Hexagonal Ba6GeN2Te from first principles

This crystal was built from Ba6CN2Te (P-6m2; itself made from Ba3NSb by substitution) by replacing C by Ge.

How was it computed?
Quantum ESPRESSO relaxed the cell in PBE, with GBRV 1.5 ultrasoft PBE pseudopotentials, cutoffs of 40 Ry for the orbitals and 320 Ry for the density, and Gaussian smearing of 0.02 eV. That geometry also served for the hybrid HSE06 (VASP). A copy was also relaxed with the machine-learned potential MACE-MPA-0.

Computing times, on virtual CPUs of a shared server
Method | k-points | One run
PBE (Quantum ESPRESSO) | 4×4×4 | 2.2 min on 4 CPUs
HSE06 (VASP) | 2×2×2 | not given
MACE-MPA-0 | n/a | under 1 s on 1 CPU
One run is the wall time to compute the 10-atom cell from scratch, at fixed geometry with those k-points, plus any analysis of its bands, orbitals and charges, which differs between methods.

A machine-learned potential finds that this structure, once disturbed, distorts and gains at least 13 meV per atom. Spin-orbit coupling is left out of the properties listed below, though the crystal holds Te.

Where are the atoms?
Hexagonal, P-6m2 (No. 187), with a = 7.589 Å, c = 6.693 Å
Ge 1d (1/3, 2/3, 1/2)
N 2g (0, 0, 0.247)
Te 1e (2/3, 1/3, 0)
Ba 3j (0.1622, 0.3244, 0), 3k (0.3153, 0.1576, 1/2)

Ba has 2 Ge at 3.80 to 4.03, 2 N at 2.68 to 2.70 and 2 Te at 3.79 to 4.07 Å.

What does the calculation predict?
Property | Method and value
Band gap (eV) | PBE gives 0.20, HSE06 gives 0.64
Formation energy (eV/atom) | PBE gives −0.753, MACE-MPA-0 gives −0.706
Volume per atom (Å³) | PBE gives 33.38, MACE-MPA-0 gives 32.97

mBJ in the program VASP has no result, as it failed a test of convergence.

What is known of its stability?
At 0 K, MACE-MPA-0 finds it unstable against strain.